Cubic Mo3Sb from first principles

Mo3Sb was built from Mo3Sn (Pm-3n) by replacing Sn by Sb.

Method
The DFT code relaxed the cell in r2SCAN, with the DFT code's soft PAW datasets, plane waves to 500 eV, Gaussian smearing of 0.1 eV. A copy was also relaxed with the hybrid HSE06, PBEsol and the machine-learned potential PET-OMat-S.

Computing times, on virtual CPUs of a shared Intel Xeon server
Method | k-points | One run
r2SCAN | 8×8×8 | 2.5 min on 1 CPU
PBEsol | 8×8×8 | 66 s on 1 CPU
r2SCAN+SOC | 8×8×8 | 2.5 min on 2 CPUs
HSE06 | 7×7×7 | 1.7 min on 8 CPUs
PET-OMat-S | n/a | under 1 s on 1 CPU
One run is the wall time to compute the 8-atom cell from scratch, at fixed geometry with those k-points, plus any analysis of its bands, orbitals and charges, which differs between methods.

HSE06 tends to make a metal's bands too wide and its moments too large, so a GGA is often nearer to measurement. The density of states is a broadened average over interpolated bands, and can be 20% or more from the value at the Fermi level itself.

Properties
Property | r2SCAN | HSE06 | PBEsol | PET-OMat-S
Formation energy (eV/atom) | 0.101 | 0.097 | 0.066 | 0.102
Volume per atom (Å³) | 16.48 | 16.21 | 16.20 | 16.65
Bulk modulus (GPa) | n/a | 251 | 240 | 210
Density of states at E_F (states/eV per atom) | 0.57 | 0.52 | 0.60 | n/a
Shear modulus (GPa) | n/a | 117 | 104 | 101
Debye temperature from elasticity (K) | n/a | 438 | 415 | 408
Highest phonon at Γ (cm⁻¹) | 244 | n/a | 249 | 232

It has no band gap in r2SCAN, and the states at the Fermi level are mainly Mo d. It has none in HSE06 either.

Stability
At 0 K, r2SCAN finds no imaginary vibration at the zone centre. In r2SCAN it is unstable against its elements.

Structure
The crystal is cubic, Pm-3n (No. 223), with a = 5.090 Å. Its sites are Mo 6c (0, 1/2, 1/4); Sb 2a (0, 0, 0).